Relaxed structures: Fe5Si3

In Fe5Si3, every Fe atom was replaced by Mn, Zr or Ru. Each began in the structure of Fe5Si3, and the atoms and the lattice relaxed within its symmetry.

Fe5Si3 (P63/mcm), spin-polarized, relaxed in vdW-DF-C09 (SIESTA):
{"group": "P6_3/mcm", "cell": {"a": 6.657, "c": 4.633}, "sites": [["Fe", "4d", "1/3", "2/3", 0], ["Fe", "6g", 0, 0.2347, 0.25], ["Si", "6g", 0, 0.3968, 0.75]]}

Mn5Si3 (P63/mcm), spin-polarized, relaxed in vdW-DF-C09 (SIESTA) (doubtful):
{"group": "P6_3/mcm", "cell": {"a": 6.695, "c": 4.555}, "sites": [["Mn", "4d", "1/3", "2/3", 0], ["Mn", "6g", 0, 0.2348, 0.25], ["Si", "6g", 0, 0.3943, 0.75]]}

Zr5Si3 (P63/mcm), relaxed in PBE (VASP):
{"group": "P6_3/mcm", "cell": {"a": 7.999, "c": 5.582}, "sites": [["Si", "6g", 0, 0.3893, 0.75], ["Zr", "4d", "1/3", "2/3", 0], ["Zr", "6g", 0, 0.2538, 0.25]]}

Zr5Si3 (P63/mcm), relaxed in vdW-DF-C09 (SIESTA):
{"group": "P6_3/mcm", "cell": {"a": 7.962, "c": 5.539}, "sites": [["Si", "6g", 0, 0.3896, 0.75], ["Zr", "4d", "1/3", "2/3", 0], ["Zr", "6g", 0, 0.2519, 0.25]]}

Ru5Si3 (P63/mcm), relaxed in PBE (VASP):
{"group": "P6_3/mcm", "cell": {"a": 6.885, "c": 5.238}, "sites": [["Ru", "4d", "1/3", "2/3", 0], ["Ru", "6g", 0, 0.2493, 0.25], ["Si", "6g", 0, 0.3975, 0.75]]}

Ru5Si3 (P63/mcm), held on the lattice of Fe5Si3, relaxed in PBE (VASP):
{"group": "P6_3/mcm", "cell": {"a": 6.7, "c": 4.677}, "sites": [["Ru", "4d", "1/3", "2/3", 0], ["Ru", "6g", 0, 0.241, 0.25], ["Si", "6g", 0, 0.3967, 0.75]]}
